Relaxed structures: Ti5Sb3

Films of Ti5Sb3 with (101) faces were cut to different thicknesses. Each has the bulk's composition, and bare surfaces. The in-plane lattice was held at the bulk's, and all atoms relaxed.

Ti5Sb3 (I4/mcm), relaxed in PBEsol:
{"group": "I4/mcm", "cell": {"a": 10.388, "c": 5.392}, "sites": [["Sb", "4a", 0, 0, 0.25], ["Sb", "8h", 0.164, 0.336, 0.5], ["Ti", "4b", 0, 0.5, 0.25], ["Ti", "16k", 0.0769, 0.2273, 0]]}

Ti5Sb3 (I4/mcm), relaxed in r2SCAN+rVV10:
{"group": "I4/mcm", "cell": {"a": 10.447, "c": 5.425}, "sites": [["Sb", "4a", 0, 0, 0.25], ["Sb", "8h", 0.1638, 0.3362, 0.5], ["Ti", "4b", 0, 0.5, 0.25], ["Ti", "16k", 0.077, 0.2272, 0]]}

The (101) surface of Ti5Sb3 (I4/mcm), 4.8 Å film, relaxed in r2SCAN:
16
Lattice="7.892 -0.0015 0 -0.9383 7.8361 0 0 0 17.0492" pbc="T T F"
Sb 3.486 6.295 6.931
Sb -0.427 7.605 6.916
Sb 6.461 3.619 6.952
Ti 5.934 0.894 7.486
Ti 1.015 2.392 7.511
Ti 0.979 5.225 7.526
Ti 3.593 3.482 7.598
Ti 2.99 0.395 8.479
Ti 5.838 5.776 8.57
Ti -0.044 0.948 9.523
Ti 5.234 2.69 9.451
Ti -0.079 3.781 9.538
Ti 2.893 5.277 9.563
Sb 2.367 2.553 10.097
Sb 0.424 6.404 10.133
Sb 4.403 7.712 10.118

The (101) surface of Ti5Sb3 (I4/mcm), 4.8 Å film, relaxed in PBEsol:
16
Lattice="7.8243 0 0 -0.9288 7.769 0 0 0 17.0492" pbc="T T F"
Sb -0.421 7.52 6.911
Sb 6.41 3.611 6.973
Sb 3.479 6.23 6.957
Ti 5.888 0.901 7.492
Ti 1.009 2.359 7.525
Ti 3.578 3.436 7.606
Ti 0.977 5.188 7.572
Ti 2.953 0.374 8.464
Ti 5.8 5.746 8.585
Ti 5.175 2.684 9.443
Ti -0.048 0.932 9.478
Ti -0.08 3.761 9.525
Ti 2.865 5.219 9.557
Sb 2.343 2.509 10.077
Sb 0.421 6.369 10.138
Sb 4.345 7.659 10.093

The (101) surface of Ti5Sb3 (I4/mcm), 7.2 Å film, relaxed in r2SCAN:
24
Lattice="7.892 -0.0015 0 -0.9383 7.8361 0 0 0 19.4419" pbc="T T F"
Sb -0.446 7.355 6.863
Ti 1.159 2.194 6.958
Sb 3.597 6.099 7.065
Ti 3.782 3.354 7.346
Ti 5.91 0.73 7.401
Sb 6.669 3.381 7.634
Ti 1.15 4.955 7.724
Ti 3.072 0.507 8.137
Ti 5.891 5.712 8.938
Ti -0.1 1.144 9.438
Sb 2.168 2.785 9.443
Ti 4.872 2.658 9.721
Sb 0.535 6.665 9.721
Ti 3.02 5.378 10.004
Sb 4.381 7.825 9.999
Ti -0.109 4.034 10.504
Ti 2.95 0.616 11.305
Ti 6.656 7.072 11.718
Sb 5.377 4.529 11.808
Ti 2.834 3.46 12.041
Ti 5.692 1.658 12.096
Sb 0.548 1.802 12.377
Ti 3.913 6.752 12.484
Sb 1.336 5.773 12.579

The (101) surface of Ti5Sb3 (I4/mcm), 7.2 Å film, relaxed in PBEsol:
24
Lattice="7.8243 0 0 -0.9288 7.769 0 0 0 19.4419" pbc="T T F"
Sb -0.462 7.278 6.896
Ti 1.154 2.175 6.975
Sb 3.593 6.045 7.109
Ti 5.847 0.753 7.421
Ti 3.758 3.316 7.374
Sb 6.625 3.372 7.671
Ti 1.154 4.911 7.735
Ti 3.032 0.483 8.141
Ti 5.844 5.679 8.96
Ti -0.105 1.121 9.436
Sb 2.15 2.743 9.451
Ti 4.84 2.647 9.721
Sb 0.532 6.608 9.721
Ti 2.983 5.325 10.006
Sb 4.326 7.756 9.991
Ti -0.093 4.004 10.482
Ti 2.906 0.594 11.301
Ti 6.596 7.024 11.707
Sb 5.348 4.505 11.771
Ti 2.84 3.422 12.021
Ti 5.633 1.652 12.068
Sb 0.538 1.812 12.332
Sb 1.315 5.701 12.545
Ti 3.88 6.7 12.467

The (101) surface of Ti5Sb3 (I4/mcm), 9.6 Å film, relaxed in r2SCAN:
32
Lattice="7.892 -0.0015 0 -0.9383 7.8361 0 0 0 21.8346" pbc="T T F"
Sb -0.468 7.391 6.835
Ti 1.149 2.196 7.036
Sb 3.548 6.138 6.983
Ti 3.713 3.385 7.382
Ti 5.879 0.68 7.531
Sb 6.626 3.373 7.549
Ti 1.146 4.934 7.706
Ti 3.066 0.509 8.216
Ti 5.83 5.766 8.777
Ti -0.116 1.13 9.457
Sb 2.197 2.755 9.558
Ti 4.895 2.596 9.659
Sb 0.453 6.684 9.674
Ti 3.043 5.374 9.786
Ti -0.154 3.976 10.312
Sb 4.44 7.767 10.276
Ti 2.964 0.533 11.523
Sb 5.323 4.577 11.559
Ti 6.72 6.971 12.049
Ti 5.807 1.912 12.176
Sb 1.418 5.662 12.161
Sb 0.613 1.755 12.276
Ti 2.926 3.379 12.378
Ti 3.934 6.578 13.058
Ti -0.257 4 13.618
Ti 0.726 7.412 14.128
Sb 4.076 1.135 14.285
Ti 4.823 3.828 14.303
Ti 6.989 1.123 14.453
Ti 1.661 2.314 14.798
Sb 6.215 6.206 14.852
Sb 2.339 4.955 14.999

The (101) surface of Ti5Sb3 (I4/mcm), 9.6 Å film, relaxed in PBEsol:
32
Lattice="7.8243 0 0 -0.9288 7.769 0 0 0 21.8346" pbc="T T F"
Sb -0.469 7.325 6.878
Sb 3.549 6.087 7.042
Ti 1.155 2.187 7.067
Ti 3.7 3.356 7.423
Ti 5.825 0.716 7.562
Sb 6.589 3.373 7.588
Ti 1.149 4.899 7.733
Ti 3.045 0.49 8.237
Ti 5.798 5.728 8.824
Ti -0.117 1.128 9.467
Sb 2.193 2.72 9.581
Ti 4.878 2.582 9.661
Sb 0.455 6.637 9.681
Ti 3.012 5.324 9.819
Ti -0.135 3.956 10.326
Sb 4.397 7.699 10.278
Ti 2.922 0.515 11.509
Sb 5.284 4.542 11.556
Ti 6.67 6.917 12.016
Ti 5.733 1.89 12.173
Sb 1.402 5.604 12.154
Sb 0.593 1.752 12.253
Ti 2.903 3.343 12.368
Ti 3.884 6.513 13.011
Ti -0.259 3.981 13.598
Ti 0.708 7.342 14.102
Sb 4.022 1.098 14.247
Ti 4.785 3.756 14.273
Ti 6.91 1.115 14.411
Ti 1.631 2.284 14.768
Sb 6.133 6.153 14.792
Sb 2.326 4.916 14.957

The (101) surface of Ti5Sb3 (I4/mcm), 12.0 Å film, relaxed in r2SCAN:
40
Lattice="7.892 -0.0015 0 -0.9383 7.8361 0 0 0 24.2273" pbc="T T F"
Sb -0.474 7.407 6.808
Ti 1.151 2.215 7.016
Sb 3.534 6.142 6.996
Ti 3.711 3.385 7.378
Ti 5.88 0.709 7.489
Sb 6.621 3.393 7.507
Ti 1.137 4.926 7.713
Ti 3.074 0.532 8.185
Ti 5.823 5.757 8.762
Ti -0.128 1.178 9.439
Sb 2.185 2.759 9.56
Sb 0.431 6.72 9.613
Ti 4.913 2.649 9.658
Ti 3.043 5.379 9.849
Sb 4.429 7.796 10.196
Ti -0.177 4.012 10.285
Ti 2.918 0.538 11.401
Sb 5.373 4.569 11.635
Ti 6.721 7.031 11.95
Ti 5.86 1.884 12.114
Sb 1.33 5.673 12.114
Ti 2.977 3.351 12.277
Sb 0.692 1.721 12.593
Ti 3.935 6.639 12.826
Ti -0.141 3.98 13.942
Sb 4.008 1.166 14.031
Ti 0.834 7.339 14.379
Ti 6.732 1.035 14.569
Sb 2.476 4.905 14.614
Sb 6.227 6.175 14.668
Ti 4.931 3.69 14.788
Ti 1.818 2.308 15.465
Ti 3.91 6.793 16.042
Ti 0.611 5.394 16.515
Ti 4.691 1.765 16.739
Sb 7.268 2.818 16.72
Ti 6.667 7.764 16.849
Sb 2.472 0.081 17.232
Ti 5.81 5.083 17.211
Sb 3.266 4.088 17.419

The (101) surface of Ti5Sb3 (I4/mcm), 12.0 Å film, relaxed in PBEsol:
40
Lattice="7.8243 0 0 -0.9288 7.769 0 0 0 24.2273" pbc="T T F"
Sb -0.474 7.327 6.861
Ti 1.162 2.192 7.062
Sb 3.54 6.084 7.065
Ti 3.701 3.351 7.438
Ti 5.828 0.729 7.539
Sb 6.587 3.376 7.568
Ti 1.151 4.875 7.747
Ti 3.051 0.504 8.222
Ti 5.791 5.705 8.822
Ti -0.122 1.154 9.473
Sb 2.182 2.716 9.597
Sb 0.436 6.651 9.63
Ti 4.896 2.625 9.683
Ti 3.014 5.321 9.883
Sb 4.388 7.715 10.213
Ti -0.161 3.96 10.329
Ti 2.886 0.516 11.406
Sb 5.331 4.527 11.656
Ti 6.666 6.965 11.938
Ti 5.802 1.86 12.114
Sb 1.312 5.617 12.114
Ti 2.944 3.324 12.289
Sb 0.682 1.709 12.571
Ti 3.885 6.574 12.822
Ti -0.158 3.957 13.898
Sb 3.959 1.151 14.014
Ti 0.817 7.271 14.344
Ti 6.669 1.052 14.545
Sb 2.443 4.869 14.598
Sb 6.153 6.136 14.63
Ti 4.875 3.663 14.755
Ti 1.797 2.306 15.405
Ti 3.854 6.737 16.006
Ti 0.594 5.369 16.481
Ti 4.676 1.752 16.688
Sb 7.215 2.82 16.659
Ti 6.603 7.72 16.789
Sb 2.441 0.115 17.162
Ti 5.754 5.061 17.166
Sb 3.222 4.046 17.366

The (101) surface of Ti5Sb3 (I4/mcm), 12.0 Å film, relaxed in r2SCAN+rVV10:
40
Lattice="7.8694 -0.0004 0 -0.9345 7.8137 0 0 0 24.2273" pbc="T T F"
Sb -0.467 7.373 6.823
Ti 1.154 2.202 7.022
Sb 3.535 6.118 7.011
Ti 3.713 3.368 7.387
Ti 5.866 0.708 7.498
Sb 6.611 3.382 7.527
Ti 1.141 4.909 7.722
Ti 3.071 0.519 8.199
Ti 5.811 5.736 8.782
Ti -0.123 1.171 9.452
Sb 2.185 2.748 9.565
Sb 0.434 6.695 9.622
Ti 4.907 2.644 9.669
Ti 3.038 5.362 9.86
Sb 4.418 7.772 10.202
Ti -0.169 3.992 10.308
Ti 2.91 0.534 11.401
Sb 5.361 4.557 11.646
Ti 6.704 7.011 11.95
Ti 5.842 1.878 12.114
Sb 1.327 5.658 12.114
Ti 2.967 3.343 12.278
Sb 0.69 1.719 12.581
Ti 3.922 6.621 12.827
Ti -0.15 3.975 13.92
Sb 3.994 1.164 14.026
Ti 0.83 7.322 14.368
Ti 6.714 1.041 14.558
Sb 2.463 4.894 14.605
Sb 6.205 6.164 14.662
Ti 4.913 3.684 14.775
Ti 1.807 2.305 15.445
Ti 3.887 6.779 16.028
Ti 0.606 5.384 16.505
Ti 4.677 1.763 16.729
Sb 7.244 2.82 16.7
Ti 6.639 7.755 16.84
Sb 2.457 0.091 17.217
Ti 5.786 5.076 17.205
Sb 3.243 4.08 17.404
